Relaxed structures: AlVSe4

Biaxial strain was applied to AlVSe4 in the (001) plane. Positive strain is tensile. The atoms and the rest of the lattice relaxed, so that the only stress is the imposed one.

AlVSe4 (I-4), -2.4% biaxial strain in the (001) plane, relaxed in PBEsol (GPAW):
{"group": "I-4", "cell": {"a": 5.323, "c": 10.333}, "sites": [["Al", "2d", 0, 0.5, 0.75], ["Se", "8g", 0.2311, 0.7361, 0.3788], ["V", "2a", 0, 0, 0]]}

AlVSe4 (I-4), -1.2% biaxial strain in the (001) plane, relaxed in PBEsol (GPAW):
{"group": "I-4", "cell": {"a": 5.388, "c": 10.231}, "sites": [["Al", "2d", 0, 0.5, 0.75], ["Se", "8g", 0.2347, 0.7358, 0.3787], ["V", "2a", 0, 0, 0]]}

AlVSe4 (I-4), +1.2% biaxial strain in the (001) plane, relaxed in PBEsol (GPAW):
{"group": "I-4", "cell": {"a": 5.519, "c": 10.04}, "sites": [["Al", "2d", 0, 0.5, 0.75], ["Se", "8g", 0.2354, 0.2578, 0.1217], ["V", "2a", 0, 0, 0]]}

AlVSe4 (I-4), +2.4% biaxial strain in the (001) plane, relaxed in PBEsol (GPAW):
{"group": "I-4", "cell": {"a": 5.584, "c": 9.949}, "sites": [["Al", "2d", 0, 0.5, 0.75], ["Se", "8g", 0.2352, 0.254, 0.122], ["V", "2a", 0, 0, 0]]}

AlVSe4 (I-4), +2.4% biaxial strain in the (001) plane, other dimensions held, relaxed in PBEsol (GPAW):
{"group": "I-4", "cell": {"a": 5.584, "c": 10.135}, "sites": [["Al", "2d", 0, 0.5, 0.75], ["Se", "8g", 0.2359, 0.251, 0.1215], ["V", "2a", 0, 0, 0]]}
